Relaxed structures: MgZnMo2N4

In MgZnMo2N4, one N atom in 16 (next to 3 Mg and 3 Mo) was replaced by C, O or P. All runs used one cell of 32 atoms, in which the atoms and the lattice relaxed.

MgZnMo2N4 (P-3m1), relaxed in r2SCAN+rVV10 (our DFT code):
{"group": "P-3m1", "cell": {"a": 2.893, "c": 10.805}, "sites": [["Mg", "1a", 0, 0, 0], ["Mo", "2c", 0, 0, 0.2504], ["N", "2d", "1/3", "2/3", 0.1293], ["N", "2d", "1/3", "2/3", 0.37], ["Zn", "1b", 0, 0, 0.5]]}

MgZnMo2N4 (P-3m1), relaxed in HSE06 (our DFT code):
{"group": "P-3m1", "cell": {"a": 2.882, "c": 10.812}, "sites": [["Mg", "1a", 0, 0, 0], ["Mo", "2c", 0, 0, 0.2498], ["N", "2d", "1/3", "2/3", 0.1302], ["N", "2d", "1/3", "2/3", 0.368], ["Zn", "1b", 0, 0, 0.5]]}

C substituting for N (next to 3 Mg and 3 Mo) in MgZnMo2N4 (P-3m1), 1 in 16, relaxed in r2SCAN (our DFT code):
{"group": "P3m1", "cell": {"a": 5.825, "c": 10.823}, "sites": [["C", "1a", 0, 0, 0.1342], ["Mg", "1c", "2/3", "1/3", 0.0012], ["Mg", "3d", 0.167, 0.334, 0.0006], ["Mo", "1c", "2/3", "1/3", 0.2505], ["Mo", "1c", "2/3", "1/3", 0.7487], ["Mo", "3d", 0.1664, 0.3327, 0.2512], ["Mo", "3d", 0.1666, 0.3332, 0.749], ["N", "1a", 0, 0, 0.3712], ["N", "1b", "1/3", "2/3", 0.6307], ["N", "1b", "1/3", "2/3", 0.8691], ["N", "3d", 0.0003, 0.5002, 0.1305], ["N", "3d", 0.3331, 0.1665, 0.6309], ["N", "3d", 0.3343, 0.1672, 0.8683], ["N", "3d", 0.5018, 0.0036, 0.3699], ["Zn", "1c", "2/3", "1/3", 0.4981], ["Zn", "3d", 0.1667, 0.3334, 0.4982]]}

C substituting for N (next to 3 Mg and 3 Mo) in MgZnMo2N4 (P-3m1), 1 in 16, relaxed in PBEsol (our DFT code):
{"group": "P3m1", "cell": {"a": 5.799, "c": 10.803}, "sites": [["C", "1a", 0, 0, 0.1345], ["Mg", "1c", "2/3", "1/3", 0.0012], ["Mg", "3d", 0.1667, 0.3335, 0.0007], ["Mo", "1c", "2/3", "1/3", 0.2509], ["Mo", "1c", "2/3", "1/3", 0.7481], ["Mo", "3d", 0.1665, 0.3331, 0.2518], ["Mo", "3d", 0.1666, 0.3332, 0.7486], ["N", "1a", 0, 0, 0.3706], ["N", "1b", "1/3", "2/3", 0.631], ["N", "1b", "1/3", "2/3", 0.8682], ["N", "3d", 0.0003, 0.5002, 0.1317], ["N", "3d", 0.3329, 0.1665, 0.6311], ["N", "3d", 0.3345, 0.1672, 0.8673], ["N", "3d", 0.5018, 0.0036, 0.3696], ["Zn", "1c", "2/3", "1/3", 0.4982], ["Zn", "3d", 0.1666, 0.3333, 0.4983]]}

C substituting for N (next to 3 Mg and 3 Mo) in MgZnMo2N4 (P-3m1), 1 in 16, relaxed in GAM (VASP):
{"group": "P3m1", "cell": {"a": 5.861, "c": 10.934}, "sites": [["C", "1a", 0, 0, 0.1344], ["Mg", "1c", "2/3", "1/3", 0.0012], ["Mg", "3d", 0.1667, 0.3334, 0.0012], ["Mo", "1c", "2/3", "1/3", 0.2492], ["Mo", "1c", "2/3", "1/3", 0.7498], ["Mo", "3d", 0.1656, 0.3313, 0.2499], ["Mo", "3d", 0.1666, 0.3331, 0.7502], ["N", "1a", 0, 0, 0.3689], ["N", "1b", "1/3", "2/3", 0.6327], ["N", "1b", "1/3", "2/3", 0.8702], ["N", "3d", 0.333, 0.1665, 0.633], ["N", "3d", 0.3341, 0.1671, 0.8694], ["N", "3d", 0.5001, 0.0002, 0.1291], ["N", "3d", 0.502, 0.004, 0.3677], ["Zn", "1c", "2/3", "1/3", 0.4977], ["Zn", "3d", 0.1668, 0.3336, 0.4982]]}

C substituting for N (next to 3 Mg and 3 Mo) in MgZnMo2N4 (P-3m1), 1 in 16, relaxed in r2SCAN+rVV10 (our DFT code):
{"group": "P3m1", "cell": {"a": 5.813, "c": 10.802}, "sites": [["C", "1a", 0, 0, 0.134], ["Mg", "1c", "2/3", "1/3", 0.0012], ["Mg", "3d", 0.167, 0.334, 0.0006], ["Mo", "1c", "2/3", "1/3", 0.2506], ["Mo", "1c", "2/3", "1/3", 0.7486], ["Mo", "3d", 0.1664, 0.3328, 0.2513], ["Mo", "3d", 0.1666, 0.3331, 0.7489], ["N", "1a", 0, 0, 0.3715], ["N", "1b", "1/3", "2/3", 0.6304], ["N", "1b", "1/3", "2/3", 0.8692], ["N", "3d", 0.0003, 0.5002, 0.1304], ["N", "3d", 0.3331, 0.1665, 0.6306], ["N", "3d", 0.3343, 0.1672, 0.8685], ["N", "3d", 0.5018, 0.0035, 0.3702], ["Zn", "1c", "2/3", "1/3", 0.4982], ["Zn", "3d", 0.1667, 0.3334, 0.4983]]}

C substituting for N (next to 3 Mg and 3 Mo) in MgZnMo2N4 (P-3m1), 1 in 16, relaxed in HSE06 (our DFT code):
{"group": "P3m1", "cell": {"a": 5.789, "c": 10.814}, "sites": [["C", "1a", 0, 0, 0.1352], ["Mg", "1c", "2/3", "1/3", 0.0009], ["Mg", "3d", 0.167, 0.334, 0.0002], ["Mo", "1c", "2/3", "1/3", 0.2499], ["Mo", "1c", "2/3", "1/3", 0.7493], ["Mo", "3d", 0.1664, 0.3328, 0.2508], ["Mo", "3d", 0.1666, 0.3332, 0.7496], ["N", "1a", 0, 0, 0.3693], ["N", "1b", "1/3", "2/3", 0.6322], ["N", "1b", "1/3", "2/3", 0.8685], ["N", "3d", 0.0004, 0.5002, 0.1315], ["N", "3d", 0.3331, 0.1666, 0.6323], ["N", "3d", 0.3343, 0.1672, 0.8678], ["N", "3d", 0.5018, 0.0037, 0.3679], ["Zn", "1c", "2/3", "1/3", 0.4984], ["Zn", "3d", 0.1666, 0.3333, 0.4987]]}

O substituting for N (next to 3 Mg and 3 Mo) in MgZnMo2N4 (P-3m1), 1 in 16, relaxed in r2SCAN (our DFT code):
{"group": "P3m1", "cell": {"a": 5.787, "c": 10.903}, "sites": [["Mg", "1c", "2/3", "1/3", 0.9998], ["Mg", "3d", 0.1682, 0.3365, 0.9979], ["Mo", "1c", "2/3", "1/3", 0.2506], ["Mo", "1c", "2/3", "1/3", 0.7512], ["Mo", "3d", 0.1665, 0.3329, 0.7506], ["Mo", "3d", 0.1685, 0.3369, 0.2504], ["N", "1a", 0, 0, 0.3662], ["N", "1b", "1/3", "2/3", 0.6313], ["N", "1b", "1/3", "2/3", 0.8712], ["N", "3d", 0.0003, 0.5002, 0.1292], ["N", "3d", 0.0029, 0.5015, 0.3697], ["N", "3d", 0.3328, 0.1664, 0.8718], ["N", "3d", 0.3333, 0.1667, 0.6314], ["O", "1a", 0, 0, 0.1183], ["Zn", "1c", "2/3", "1/3", 0.5025], ["Zn", "3d", 0.1662, 0.3323, 0.502]]}

O substituting for N (next to 3 Mg and 3 Mo) in MgZnMo2N4 (P-3m1), 1 in 16, relaxed in PBEsol (our DFT code):
{"group": "P3m1", "cell": {"a": 5.759, "c": 10.897}, "sites": [["Mg", "1c", "2/3", "1/3", 0.9998], ["Mg", "3d", 0.1685, 0.3371, 0.9977], ["Mo", "1c", "2/3", "1/3", 0.2509], ["Mo", "1c", "2/3", "1/3", 0.7509], ["Mo", "3d", 0.1665, 0.3329, 0.7502], ["Mo", "3d", 0.1681, 0.3362, 0.2506], ["N", "1a", 0, 0, 0.3659], ["N", "1b", "1/3", "2/3", 0.6316], ["N", "1b", "1/3", "2/3", 0.8701], ["N", "3d", 0.0003, 0.5001, 0.1301], ["N", "3d", 0.0031, 0.5016, 0.3691], ["N", "3d", 0.3326, 0.1663, 0.8708], ["N", "3d", 0.3335, 0.1667, 0.6318], ["O", "1a", 0, 0, 0.1208], ["Zn", "1c", "2/3", "1/3", 0.5024], ["Zn", "3d", 0.1662, 0.3324, 0.5021]]}

O substituting for N (next to 3 Mg and 3 Mo) in MgZnMo2N4 (P-3m1), 1 in 16, relaxed in GAM (VASP):
{"group": "P3m1", "cell": {"a": 5.827, "c": 11.041}, "sites": [["Mg", "1c", "2/3", "1/3", 0], ["Mg", "3d", 0.168, 0.336, 0.9975], ["Mo", "1c", "2/3", "1/3", 0.2497], ["Mo", "1c", "2/3", "1/3", 0.7524], ["Mo", "3d", 0.1665, 0.333, 0.7518], ["Mo", "3d", 0.1688, 0.3375, 0.2492], ["N", "1a", 0, 0, 0.3633], ["N", "1b", "1/3", "2/3", 0.6336], ["N", "1b", "1/3", "2/3", 0.8722], ["N", "3d", 0.0008, 0.5004, 0.1287], ["N", "3d", 0.0038, 0.5019, 0.3674], ["N", "3d", 0.3332, 0.1666, 0.6339], ["N", "3d", 0.3332, 0.1666, 0.8727], ["O", "1a", 0, 0, 0.115], ["Zn", "1c", "2/3", "1/3", 0.5032], ["Zn", "3d", 0.1659, 0.3317, 0.5023]]}

O substituting for N (next to 3 Mg and 3 Mo) in MgZnMo2N4 (P-3m1), 1 in 16, relaxed in r2SCAN+rVV10 (our DFT code):
{"group": "P3m1", "cell": {"a": 5.774, "c": 10.881}, "sites": [["Mg", "1c", "2/3", "1/3", 0.9998], ["Mg", "3d", 0.1682, 0.3364, 0.998], ["Mo", "1c", "2/3", "1/3", 0.2507], ["Mo", "1c", "2/3", "1/3", 0.7511], ["Mo", "3d", 0.1664, 0.3329, 0.7505], ["Mo", "3d", 0.1683, 0.3366, 0.2505], ["N", "1a", 0, 0, 0.3667], ["N", "1b", "1/3", "2/3", 0.6309], ["N", "1b", "1/3", "2/3", 0.8713], ["N", "3d", 0.0003, 0.5001, 0.1291], ["N", "3d", 0.0028, 0.5014, 0.37], ["N", "3d", 0.3328, 0.1664, 0.8719], ["N", "3d", 0.3333, 0.1667, 0.631], ["O", "1a", 0, 0, 0.1181], ["Zn", "1c", "2/3", "1/3", 0.5024], ["Zn", "3d", 0.1661, 0.3322, 0.502]]}

O substituting for N (next to 3 Mg and 3 Mo) in MgZnMo2N4 (P-3m1), 1 in 16, relaxed in HSE06 (our DFT code):
{"group": "P3m1", "cell": {"a": 5.756, "c": 10.886}, "sites": [["Mg", "1c", "2/3", "1/3", 0.9998], ["Mg", "3d", 0.1683, 0.3366, 0.998], ["Mo", "1c", "2/3", "1/3", 0.25], ["Mo", "1c", "2/3", "1/3", 0.7518], ["Mo", "3d", 0.1664, 0.3328, 0.751], ["Mo", "3d", 0.1686, 0.3373, 0.2498], ["N", "1a", 0, 0, 0.3647], ["N", "1b", "1/3", "2/3", 0.6328], ["N", "1b", "1/3", "2/3", 0.8704], ["N", "3d", 0.0001, 0.5, 0.1301], ["N", "3d", 0.0027, 0.5014, 0.3677], ["N", "3d", 0.3326, 0.1663, 0.8711], ["N", "3d", 0.3334, 0.1667, 0.6333], ["O", "1a", 0, 0, 0.12], ["Zn", "1c", "2/3", "1/3", 0.5024], ["Zn", "3d", 0.1659, 0.3317, 0.5017]]}

P substituting for N (next to 3 Mg and 3 Mo) in MgZnMo2N4 (P-3m1), 1 in 16, relaxed in r2SCAN (our DFT code):
{"group": "P3m1", "cell": {"a": 5.873, "c": 10.972}, "sites": [["Mg", "1c", "2/3", "1/3", 0.0018], ["Mg", "3d", 0.1773, 0.3547, 0.9906], ["Mo", "1c", "2/3", "1/3", 0.2524], ["Mo", "1c", "2/3", "1/3", 0.7472], ["Mo", "3d", 0.1661, 0.3322, 0.7469], ["Mo", "3d", 0.1728, 0.3456, 0.2581], ["N", "1a", 0, 0, 0.3749], ["N", "1b", "1/3", "2/3", 0.6294], ["N", "1b", "1/3", "2/3", 0.8654], ["N", "3d", 0.0039, 0.5019, 0.1338], ["N", "3d", 0.3326, 0.1663, 0.6304], ["N", "3d", 0.3373, 0.1686, 0.8662], ["N", "3d", 0.5028, 0.0056, 0.374], ["P", "1a", 0, 0, 0.1247], ["Zn", "1c", "2/3", "1/3", 0.5003], ["Zn", "3d", 0.1652, 0.3303, 0.5013]]}

P substituting for N (next to 3 Mg and 3 Mo) in MgZnMo2N4 (P-3m1), 1 in 16, relaxed in PBEsol (our DFT code):
{"group": "P3m1", "cell": {"a": 5.844, "c": 10.958}, "sites": [["Mg", "1c", "2/3", "1/3", 0.0019], ["Mg", "3d", 0.1773, 0.3546, 0.9905], ["Mo", "1c", "2/3", "1/3", 0.2528], ["Mo", "1c", "2/3", "1/3", 0.7466], ["Mo", "3d", 0.1661, 0.3321, 0.7465], ["Mo", "3d", 0.1728, 0.3455, 0.2588], ["N", "1a", 0, 0, 0.3742], ["N", "1b", "1/3", "2/3", 0.6295], ["N", "1b", "1/3", "2/3", 0.864], ["N", "3d", 0.004, 0.502, 0.1351], ["N", "3d", 0.3325, 0.1662, 0.6306], ["N", "3d", 0.3372, 0.1686, 0.8651], ["N", "3d", 0.503, 0.0061, 0.374], ["P", "1a", 0, 0, 0.1248], ["Zn", "1c", "2/3", "1/3", 0.5005], ["Zn", "3d", 0.1651, 0.3302, 0.5013]]}

P substituting for N (next to 3 Mg and 3 Mo) in MgZnMo2N4 (P-3m1), 1 in 16, relaxed in GAM (VASP):
{"group": "P3m1", "cell": {"a": 5.908, "c": 11.077}, "sites": [["Mg", "1c", "2/3", "1/3", 0.0013], ["Mg", "3d", 0.1768, 0.3535, 0.9918], ["Mo", "1c", "2/3", "1/3", 0.2508], ["Mo", "1c", "2/3", "1/3", 0.7482], ["Mo", "3d", 0.166, 0.3321, 0.7482], ["Mo", "3d", 0.1721, 0.3442, 0.2566], ["N", "1a", 0, 0, 0.3725], ["N", "1b", "1/3", "2/3", 0.6312], ["N", "1b", "1/3", "2/3", 0.867], ["N", "3d", 0.0031, 0.5016, 0.1322], ["N", "3d", 0.3323, 0.1661, 0.6322], ["N", "3d", 0.3374, 0.1687, 0.8674], ["N", "3d", 0.5029, 0.0057, 0.3717], ["P", "1a", 0, 0, 0.1251], ["Zn", "1c", "2/3", "1/3", 0.4999], ["Zn", "3d", 0.1653, 0.3306, 0.5012]]}

P substituting for N (next to 3 Mg and 3 Mo) in MgZnMo2N4 (P-3m1), 1 in 16, relaxed in r2SCAN+rVV10 (our DFT code):
{"group": "P3m1", "cell": {"a": 5.86, "c": 10.951}, "sites": [["Mg", "1c", "2/3", "1/3", 0.0018], ["Mg", "3d", 0.1775, 0.355, 0.9907], ["Mo", "1c", "2/3", "1/3", 0.2525], ["Mo", "1c", "2/3", "1/3", 0.7472], ["Mo", "3d", 0.1661, 0.3321, 0.7468], ["Mo", "3d", 0.1727, 0.3455, 0.2582], ["N", "1a", 0, 0, 0.3751], ["N", "1b", "1/3", "2/3", 0.629], ["N", "1b", "1/3", "2/3", 0.8654], ["N", "3d", 0.0038, 0.5019, 0.1336], ["N", "3d", 0.3327, 0.1663, 0.6301], ["N", "3d", 0.3372, 0.1686, 0.8664], ["N", "3d", 0.5028, 0.0057, 0.3743], ["P", "1a", 0, 0, 0.1244], ["Zn", "1c", "2/3", "1/3", 0.5004], ["Zn", "3d", 0.1652, 0.3305, 0.5012]]}

P substituting for N (next to 3 Mg and 3 Mo) in MgZnMo2N4 (P-3m1), 1 in 16, relaxed in HSE06 (our DFT code):
{"group": "P3m1", "cell": {"a": 5.836, "c": 10.963}, "sites": [["Mg", "1c", "2/3", "1/3", 0.002], ["Mg", "3d", 0.1774, 0.3549, 0.9905], ["Mo", "1c", "2/3", "1/3", 0.2522], ["Mo", "1c", "2/3", "1/3", 0.7477], ["Mo", "3d", 0.1661, 0.3322, 0.7474], ["Mo", "3d", 0.1727, 0.3455, 0.2577], ["N", "1a", 0, 0, 0.3729], ["N", "1b", "1/3", "2/3", 0.6312], ["N", "1b", "1/3", "2/3", 0.8646], ["N", "3d", 0.0042, 0.5021, 0.1348], ["N", "3d", 0.3326, 0.1663, 0.6321], ["N", "3d", 0.3373, 0.1686, 0.8654], ["N", "3d", 0.5028, 0.0056, 0.3724], ["P", "1a", 0, 0, 0.1246], ["Zn", "1c", "2/3", "1/3", 0.5003], ["Zn", "3d", 0.1652, 0.3303, 0.5012]]}
